Computed properties of Ru7Ge4 (Imm2)

This crystal was built from Ni7Ge4 (Imm2) by replacing Ni by Ru.

Structure relaxed by r2SCAN in the program VASP. Also run on that structure: BEEF-vdW (VASP). Relaxed separately: PBEsol (GPAW) and the machine-learned potential MACE-MPA-0.

Computing times, on virtual CPUs of a shared Intel Xeon server
Method | k-points | One run
r2SCAN (VASP) | 9×9×9 | not given
PBEsol (GPAW) | 9×9×9 | 6.1 min on 8 CPUs
BEEF-vdW (VASP) | 9×9×9 | not given
MACE-MPA-0 | n/a | under 1 s on 1 CPU
One run is the wall time to compute the 11-atom cell from scratch, at fixed geometry with those k-points, plus any analysis of its bands, orbitals and charges, which differs between methods.

BEEF-vdW is a GGA with nonlocal correlation for dispersion forces, fitted with surface chemistry in mind. The density of states is a broadened average over interpolated bands, and can be 20% or more from the value at the Fermi level itself.

The crystal is orthorhombic (Imm2). Its primitive cell in POSCAR format:
Ru7Ge4
1.0
-1.976 5.6266 3.5347
1.976 -5.6266 3.5347
1.976 5.6266 -3.5347
Ru Ge
7 4
Direct
0.9609 0.9609 0
0.4734 0.5991 0.8742
0.7249 0.5991 0.1258
0.0464 0.3552 0.6912
0.664 0.3552 0.3088
0.3823 0.7485 0.6338
0.1147 0.7485 0.3662
0.3164 0.3164 0
0.7128 0.2128 0.5
0.8198 0.0416 0.7783
0.2633 0.0416 0.2217

Property | Method and value
Formation energy (eV/atom) | r2SCAN gives −0.048, PBEsol gives −0.063, MACE-MPA-0 gives −0.050
Volume per atom (Å³) | r2SCAN gives 14.29, PBEsol gives 14.07, MACE-MPA-0 gives 14.51
Bulk modulus (GPa) | MACE-MPA-0 gives 197
Density of states within 0.4 eV of E_F (states/eV per atom) | r2SCAN gives 0.77, PBEsol gives 0.87, BEEF-vdW gives 0.88

It has no band gap in r2SCAN, and the states at the Fermi level are mainly Ru d.

At 0 K, MACE-MPA-0 finds no imaginary vibration at the zone centre.